Relaxed structures: Sr2RuSnO6

In Sr2RuSnO6 at 5 GPa, every Ru atom was replaced by Ta or Pb. Each began in the structure of Sr2RuSnO6, and the atoms and the lattice relaxed at 5 GPa within its symmetry.

Sr2TaSnO6 (P4/mmm), at 5 GPa, relaxed in r2SCAN (VASP):
{"group": "P4/mmm", "cell": {"a": 5.705, "c": 4.022}, "sites": [["O", "1b", 0, 0, 0.5], ["O", "1d", 0.5, 0.5, 0.5], ["O", "4j", 0.2491, 0.2491, 0], ["Sn", "1c", 0.5, 0.5, 0], ["Sr", "2e", 0, 0.5, 0.5], ["Ta", "1a", 0, 0, 0]]}

Sr2TaSnO6 (P4/mmm), at 5 GPa, relaxed in PBEsol (VASP):
{"group": "P4/mmm", "cell": {"a": 5.731, "c": 4.02}, "sites": [["O", "1b", 0, 0, 0.5], ["O", "1d", 0.5, 0.5, 0.5], ["O", "4j", 0.2451, 0.2451, 0], ["Sn", "1c", 0.5, 0.5, 0], ["Sr", "2e", 0, 0.5, 0.5], ["Ta", "1a", 0, 0, 0]]}

Sr2PbSnO6 (P4/mmm), at 5 GPa, relaxed in r2SCAN (VASP):
{"group": "P4/mmm", "cell": {"a": 5.809, "c": 4.106}, "sites": [["O", "1b", 0, 0, 0.5], ["O", "1d", 0.5, 0.5, 0.5], ["O", "4j", 0.2556, 0.2556, 0], ["Pb", "1a", 0, 0, 0], ["Sn", "1c", 0.5, 0.5, 0], ["Sr", "2e", 0, 0.5, 0.5]]}

Sr2PbSnO6 (P4/mmm), at 5 GPa, relaxed in PBEsol (VASP):
{"group": "P4/mmm", "cell": {"a": 5.799, "c": 4.101}, "sites": [["O", "1b", 0, 0, 0.5], ["O", "1d", 0.5, 0.5, 0.5], ["O", "4j", 0.2554, 0.2554, 0], ["Pb", "1a", 0, 0, 0], ["Sn", "1c", 0.5, 0.5, 0], ["Sr", "2e", 0, 0.5, 0.5]]}
